Relaxed structures: HfAs

One point defect at a time was put into HfAs: As vacancy (site 2 of 2); Hf vacancy (site 1 of 2). The perfect cell has 28 atoms. Its lattice was held, and the atoms relaxed.

A neutral As vacancy (site 2 of 2) in HfAs (R3m), 28-atom cell, relaxed in r2SCAN:
{"group": "R3", "cell": {"a": 9.873, "c": 19.68}, "sites": [["As", "3a", 0, 0, 0.8656], ["As", "9b", 0.0461, 0.2374, 0.531], ["As", "9b", 0.0494, 0.2418, 0.3628], ["As", "9b", 0.1384, 0.7112, 0.867], ["As", "9b", 0.1429, 0.7164, 0.6963], ["Hf", "3a", 0, 0, 0.1114], ["Hf", "3a", 0, 0, 0.2856], ["Hf", "9b", 0.0474, 0.2289, 0.7781], ["Hf", "9b", 0.0478, 0.2392, 0.952], ["Hf", "9b", 0.1416, 0.713, 0.1099], ["Hf", "9b", 0.1553, 0.71, 0.2874]]}

A neutral As vacancy (site 2 of 2) in HfAs (R3m), 28-atom cell, relaxed in PBEsol:
{"group": "R3", "cell": {"a": 9.78, "c": 19.575}, "sites": [["As", "3a", 0, 0, 0.1518], ["As", "9b", 0.0464, 0.238, 0.8163], ["As", "9b", 0.0503, 0.2425, 0.6491], ["As", "9b", 0.1381, 0.7111, 0.1525], ["As", "9b", 0.1428, 0.7165, 0.9825], ["Hf", "3a", 0, 0, 0.3971], ["Hf", "3a", 0, 0, 0.5717], ["Hf", "9b", 0.0475, 0.2282, 0.0634], ["Hf", "9b", 0.0479, 0.2394, 0.2381], ["Hf", "9b", 0.1423, 0.7139, 0.3953], ["Hf", "9b", 0.1543, 0.7099, 0.5728]]}

A neutral Hf vacancy (site 1 of 2) in HfAs (R3m), 28-atom cell, relaxed in r2SCAN:
{"group": "R3", "cell": {"a": 9.873, "c": 19.68}, "sites": [["As", "3a", 0, 0, 0.2674], ["As", "3a", 0, 0, 0.4374], ["As", "9b", 0.0452, 0.2269, 0.9316], ["As", "9b", 0.0473, 0.238, 0.1039], ["As", "9b", 0.142, 0.7149, 0.4368], ["As", "9b", 0.1443, 0.7149, 0.2689], ["Hf", "3a", 0, 0, 0.6854], ["Hf", "9b", 0.048, 0.2379, 0.3496], ["Hf", "9b", 0.0501, 0.2423, 0.5242], ["Hf", "9b", 0.1412, 0.7169, 0.8574], ["Hf", "9b", 0.1431, 0.7137, 0.6827]]}

A neutral Hf vacancy (site 1 of 2) in HfAs (R3m), 28-atom cell, relaxed in PBEsol:
{"group": "R3", "cell": {"a": 9.78, "c": 19.575}, "sites": [["As", "3a", 0, 0, 0.1263], ["As", "3a", 0, 0, 0.2938], ["As", "9b", 0.0444, 0.2223, 0.7873], ["As", "9b", 0.0476, 0.2374, 0.961], ["As", "9b", 0.1438, 0.7149, 0.1265], ["As", "9b", 0.1439, 0.7148, 0.2946], ["Hf", "3a", 0, 0, 0.5415], ["Hf", "9b", 0.0465, 0.24, 0.2064], ["Hf", "9b", 0.049, 0.2406, 0.3817], ["Hf", "9b", 0.1423, 0.7159, 0.715], ["Hf", "9b", 0.143, 0.7147, 0.5399]]}
